Monoclinic NbW2Mo4 from first principles

The starting structure is that of Mo (Im-3m), with 2/7 of the Mo replaced by W and 1/7 of the Mo replaced by Nb in one ordered arrangement.

How was it computed?
VASP relaxed the cell in r2SCAN, with PBE PAW potentials (Nb_sv, Mo_sv, W_sv), a 450 eV cutoff, Gaussian smearing of 0.1 eV. A copy was also relaxed with PBEsol (VASP) and the machine-learned potential PET-MAD-S 1.6.

Computing times, on virtual CPUs of a shared Intel Xeon server
Method | k-points | One run
r2SCAN (VASP) | 14×9×9 | not given
r2SCAN (GPAW) | 14×9×9 | 15 min on 8 CPUs
PBEsol (VASP) | 14×9×9 | not given
v2-sregTM (VASP) | 14×9×9 | not given
PET-MAD-S 1.6 | n/a | under 1 s on 1 CPU
One run is the wall time to compute the 7-atom cell from scratch, at fixed geometry with those k-points, plus any analysis of its bands, orbitals and charges, which differs between methods.

The density of states is a broadened average over interpolated bands, and can be 20% or more from the value at the Fermi level itself. The k-mesh alone can make changes of about 3% in the density of states, so its trend here is hardly resolved.

Where are the atoms?
The crystal is monoclinic (C2/m). Its primitive cell in fractional coordinates:
a, b, c = 2.752, 4.494, 9.406 Å; α, β, γ = 103.82°, 95.58°, 90°
Nb 0 0 0
Mo 0.5627 0.8558 0.7116
Mo 0.4373 0.1442 0.2884
Mo 0.7139 0.5728 0.1457
Mo 0.2861 0.4272 0.8543
W 0.8536 0.285 0.57
W 0.1464 0.715 0.43

What is known of its stability?
At 0 K, PET-MAD-S 1.6 finds no imaginary vibration in a supercell of 56 atoms.

What does the calculation predict?
Method | Formation energy (eV/atom) | Volume per atom (Å³) | Bulk modulus (GPa) | Density of states at E_F (states/eV per atom)
r2SCAN | −0.045 | 16.05 | n/a | 0.45
PBEsol | −0.046 | 15.72 | n/a | 0.49
PET-MAD-S 1.6 | −0.027 | 16.10 | 188 | n/a

It has no band gap in r2SCAN, and the states at the Fermi level are mainly Mo d and W d.